Monoclinic Sc4SbTeS3 from first principles

This crystal was modelled from Sc4SbTe4 (C2/m) by replacing 75% of the Te by S in an ordered pattern.

r2SCAN: meta-GGA DFT, gave the structure
HSE06: hybrid DFT, relaxed for itself
PBEsol: plane-wave DFT, relaxed for itself
PET-OMat-S: machine-learned potential, relaxed for itself

Computing times, on virtual CPUs of a shared AMD EPYC server
Method | k-points | One run
r2SCAN | 9×9×9 | 2.4 min on 2 CPUs
PBEsol | 9×9×9 | 3 min on 1 CPU
HSE06 | 9×9×9 | 86 s on 16 CPUs
PET-OMat-S | n/a | under 1 s on 1 CPU
One run is the wall time to compute the 9-atom cell from scratch, at fixed geometry with those k-points, plus any analysis of its bands, orbitals and charges, which differs between methods.

The formation energy's elemental references include the S8 molecule. HSE06 tends to make a metal's bands too wide and its moments too large, so a GGA is often nearer to measurement. The density of states is a broadened average over interpolated bands, and can be 20% or more from the value at the Fermi level itself.

Property | r2SCAN | HSE06 | PBEsol | PET-OMat-S
Formation energy (eV/atom) | −1.792 | −1.744 | −1.608 | −1.534
Volume per atom (Å³) | 22.92 | 22.74 | 21.93 | 22.99
Bulk modulus (GPa) | n/a | n/a | n/a | 60
Density of states within 0.4 eV of E_F (states/eV per atom) | 0.32 | 0.25 | 0.32 | n/a

It has no band gap in r2SCAN, and the states at the Fermi level are mainly Sc d. It has none in HSE06 either.

At 0 K, PET-OMat-S finds no imaginary vibration in a supercell of 36 atoms. Its r2SCAN energy of mixing from Sc4SbTe4 and Sc4SbS4 in the C2/m structure is +12 meV/atom.

{"space_group": "Cm (No. 8)", "abc_angstrom": [12.938, 3.826, 9.491], "angles": [90, 118.58, 90], "sites": [["Sc", "2a", 0.8039, 0, 0.7008], ["Sc", "2a", 0.2234, 0, 0.3181], ["Sc", "2a", 0.5987, 0, 0.8734], ["Sc", "2a", 0.3823, 0, 0.0956], ["Sb", "2a", 0.0072, 0, 0.0087], ["S", "2a", 0.7873, 0, 0.1815], ["S", "2a", 0.2081, 0, 0.8055], ["Te", "2a", 0.595, 0, 0.4065], ["S", "2a", 0.3941, 0, 0.6098]]}